Computed properties of LaNiN (P42/mmc)

The starting structure is a calculated one, made by putting other elements into a structure from the Materials Project or the Crystallography Open Database and relaxing it with the learned potential PET-OMat.

Method
The geometry is from r2SCAN (our DFT code, 500 eV cutoff) under symmetry constraints. Values from PBEsol (our DFT code), the machine-learned potential MACE-MPA-0 and MS0 (VASP) follow a separate relaxation.

Computing times, on virtual CPUs of a shared AMD EPYC server
Method | k-points | One run
r2SCAN (our DFT code) | 10×10×5 | 39 s on 1 CPU
r2SCAN (VASP) | 10×10×5 | not given
PBEsol (our DFT code) | 10×10×5 | 30 s on 1 CPU
r2SCAN+rVV10 (our DFT code) | 10×10×5 | 26 s on 1 CPU
MS0 (VASP) | 10×10×5 | not given
HSE06 (our DFT code) | 10×10×5 | 62 s on 6 CPUs
N12-SX (VASP) | 10×10×6 | not given
MACE-MPA-0 | n/a | under 1 s on 1 CPU
PBEsol+DMFT (w2dynamics) | 10×10×6 | not given
One run is the wall time to compute the 6-atom cell from scratch, at fixed geometry with those k-points, plus any analysis of its bands, orbitals and charges, which differs between methods. N12-SX (VASP) takes its exact exchange from every second k-point along each axis. DMFT's k-points and times are for primitive cells, which can have fewer atoms, and one run covers its bands and all the iterations of its loop.

The properties listed below are for a state with no moment on Ni. MS0 is the first meta-GGA “made simple”. The density of states is a broadened average over interpolated bands, and can be 20% or more from the value at the Fermi level itself.

Properties
Property | r2SCAN | PBEsol | MACE-MPA-0 | MS0
Formation energy (eV/atom) | −0.956 | −0.921 | −0.893 | −0.848
Bulk modulus (GPa) | n/a | 138 | 110 | n/a
Density of states within 0.4 eV of E_F (states/eV per atom) | 0.47 | 0.57 | n/a | 0.34
Shear modulus (GPa) | n/a | 48 | 38 | n/a

The hybrid HSE06 in our DFT code disagrees on the density of states within 0.4 eV of E_F, giving 0.17 states/eV per atom. The hybrid N12-SX in the program VASP disagrees on the density of states within 0.4 eV of E_F, giving 0.19 states/eV per atom.

Stability
At 0 K, PBEsol finds no imaginary vibration at the zone centre.

Structure
The crystal is tetragonal (P42/mmc). Its primitive cell in extended XYZ format, in Å:
6
Lattice="3.69 0 0 0 3.69 0 0 0 7.2466" pbc="T T T"
N 0 1.845 0
N 1.845 0 3.623
Ni 1.845 1.845 0
Ni 1.845 1.845 3.623
La 0 0 1.812
La 0 0 5.435